Computed properties of La4Ag2MgGa (R-3m)

La4Ag2MgGa was built from La4Ag2InGa (R-3m) by replacing In by Mg.

Structure relaxed by r2SCAN in the program VASP. Relaxed separately: PBEsol (VASP), the machine-learned potential PET-OMat-S and BEEF-vdW (VASP).

Computing times, on virtual CPUs of a shared Intel Xeon server
Method | k-points | One run
r2SCAN (VASP) | 8×8×8 | 4.8 min on 6 CPUs
PBEsol (VASP) | 8×8×8 | 5.1 min on 2 CPUs
BEEF-vdW (VASP) | 8×8×8 | 3 min on 4 CPUs
PET-OMat-S | n/a | under 1 s on 1 CPU
One run is the wall time to compute the 8-atom cell from scratch, at fixed geometry with those k-points, plus any analysis of its bands, orbitals and charges, which differs between methods.

BEEF-vdW is a GGA with nonlocal correlation for dispersion forces, fitted with surface chemistry in mind. The density of states is a broadened average over interpolated bands, and can be 20% or more from the value at the Fermi level itself.

The crystal is trigonal, R-3m (No. 166, hexagonal axes), with a = 5.411 Å, c = 27.006 Å. Its sites are Ga 3b (0, 0, 1/2); Ag 6c (0, 0, 0.2657); Mg 3a (0, 0, 0); La 6c (0, 0, 0.1314), 6c (0, 0, 0.3835).

Formation energy (eV/atom): r2SCAN gives −0.320, PBEsol gives −0.264, PET-OMat-S gives −0.301
Volume per atom (Å³): r2SCAN gives 28.53, PBEsol gives 27.08, PET-OMat-S gives 28.66, BEEF-vdW gives 29.15
Bulk modulus (GPa): PET-OMat-S gives 45
Density of states at E_F (states/eV per atom): r2SCAN gives 1.14, PBEsol gives 1.18, BEEF-vdW gives 1.30

It has no band gap in r2SCAN, and the states at the Fermi level are mainly La d.

At 0 K, PET-OMat-S finds a vibration that is very soft or unstable.